Tetragonal Zr2WAl from first principles

Zr2WAl was derived from Ti2WAl (P4/mmm) by replacing Ti by Zr.

Method
Structure relaxed by r2SCAN in the program VASP. Also run on that structure: all-electron LDA+SOC (FLEUR) and RPA@r2SCAN (VASP). Relaxed separately: PBEsol (VASP).

Computing times, on virtual CPUs of a shared Intel Xeon server
Method | k-points | One run
r2SCAN (VASP) | 11×11×6 | not given
PBEsol (VASP) | 11×11×6 | not given
LDA+SOC (FLEUR) | 11×11×6 | 12 min on 2 CPUs
SCAN (VASP) | 11×11×6 | not given
RPA@r2SCAN (VASP) | n/a | not given
One run is the wall time to compute the 4-atom cell from scratch, at fixed geometry with those k-points, plus any analysis of its bands, orbitals and charges, which differs between methods. The RPA's time for a cell covers about twenty starts of its program, on the primitive cell and several k-meshes, which count as one run.

The RPA's numerical error is about 5 meV per atom in a crystal with a clear gap and 15 in one without, or at times three times that, so it doesn't resolve smaller differences. The density of states is a broadened average over interpolated bands, and can be 20% or more from the value at the Fermi level itself.

Structure
data_Zr2WAl
_symmetry_space_group_name_H-M 'P4/mmm'
_symmetry_Int_Tables_number 123
_cell_length_a 3.448
_cell_length_b 3.448
_cell_length_c 6.448
_cell_angle_alpha 90
_cell_angle_beta 90
_cell_angle_gamma 90
loop_
_atom_site_label
_atom_site_fract_x
_atom_site_fract_y
_atom_site_fract_z
Al1 0.5 0.5 0.5
Zr1 0 0 0.2397
W1 0.5 0.5 0

Properties
Property | Method and value
Formation energy (eV/atom) | r2SCAN gives −0.219, PBEsol gives −0.208, RPA@r2SCAN gives −0.193
Volume per atom (Å³) | r2SCAN gives 19.16, PBEsol gives 18.65
Bulk modulus (GPa) | r2SCAN gives 134, PBEsol gives 137
Density of states at E_F (states/eV per atom) | r2SCAN gives 0.53, PBEsol gives 0.57, LDA+SOC gives 0.61
Shear modulus (GPa) | r2SCAN gives 60, PBEsol gives 60
Debye temperature from elasticity (K) | r2SCAN gives 331, PBEsol gives 330
Highest phonon at Γ (cm⁻¹) | PBEsol gives 276

It has no band gap in r2SCAN, and the states at the Fermi level are mainly Zr d and W d. The machine-learned potential PET-MAD-S 1.6 disagrees on the shear modulus, giving 39 GPa.

Stability
At 0 K, PBEsol finds no imaginary vibration at the zone centre.